Relaxed structures: HfNi2Si2

In HfNi2Si2, one Si atom in 10 was replaced by Ga, Sb or Bi. All runs used one cell of 25 atoms, in which the atoms and the lattice relaxed.

Ga substituting for Si in HfNi2Si2 (I4/mmm), 1 in 10, relaxed in PBEsol:
{"group": "I4", "cell": {"a": 8.322, "c": 9.636}, "sites": [["Ga", "2a", 0, 0, 0.183], ["Hf", "2a", 0, 0, 0.8], ["Hf", "8c", 0.101, 0.3035, 0.3015], ["Ni", "4b", 0, 0.5, 0.0506], ["Ni", "8c", 0.0992, 0.7992, 0.5526], ["Ni", "8c", 0.1013, 0.7961, 0.044], ["Si", "2a", 0, 0, 0.4237], ["Si", "8c", 0.1014, 0.3015, 0.9189], ["Si", "8c", 0.1022, 0.3012, 0.6809]]}

Sb substituting for Si in HfNi2Si2 (I4/mmm), 1 in 10, relaxed in PBEsol:
{"group": "I4", "cell": {"a": 8.382, "c": 9.727}, "sites": [["Hf", "2a", 0, 0, 0.7975], ["Hf", "8c", 0.1021, 0.3075, 0.3045], ["Ni", "4b", 0, 0.5, 0.0509], ["Ni", "8c", 0.1002, 0.7976, 0.5556], ["Ni", "8c", 0.1044, 0.7876, 0.0364], ["Sb", "2a", 0, 0, 0.1805], ["Si", "2a", 0, 0, 0.4383], ["Si", "8c", 0.1011, 0.3017, 0.6812], ["Si", "8c", 0.1034, 0.3036, 0.9177]]}

Bi substituting for Si in HfNi2Si2 (I4/mmm), 1 in 10, relaxed in PBEsol:
{"group": "I4", "cell": {"a": 8.423, "c": 9.759}, "sites": [["Bi", "2a", 0, 0, 0.1791], ["Hf", "2a", 0, 0, 0.7971], ["Hf", "8c", 0.1026, 0.3108, 0.3058], ["Ni", "4b", 0, 0.5, 0.0516], ["Ni", "8c", 0.0999, 0.7968, 0.558], ["Ni", "8c", 0.1064, 0.7824, 0.031], ["Si", "2a", 0, 0, 0.4444], ["Si", "8c", 0.1021, 0.3023, 0.6815], ["Si", "8c", 0.1049, 0.3049, 0.9177]]}
